Relaxed structures: Cu2GeSeTe2

In Cu2GeSeTe2, every Ge atom was replaced by Si, Sn or Pb. Each began in the structure of Cu2GeSeTe2, and the atoms and the lattice relaxed within its symmetry.

Cu2GeSeTe2 (Cmc21), relaxed in r2SCAN+rVV10:
{"group": "Cmc2_1", "cell": {"a": 12.381, "b": 7.048, "c": 6.774}, "sites": [["Cu", "8b", 0.158, 0.1752, 0], ["Ge", "4a", 0, 0.3411, 0.5022], ["Se", "4a", 0, 0.3292, 0.8778], ["Te", "8b", 0.1693, 0.1662, 0.3749]]}

Cu2SnSeTe2 (Cmc21), relaxed in r2SCAN+rVV10:
{"group": "Cmc2_1", "cell": {"a": 12.657, "b": 7.219, "c": 6.945}, "sites": [["Cu", "8b", 0.1611, 0.1741, 0], ["Se", "4a", 0, 0.3151, 0.8923], ["Sn", "4a", 0, 0.3327, 0.5053], ["Te", "8b", 0.177, 0.1556, 0.3661]]}
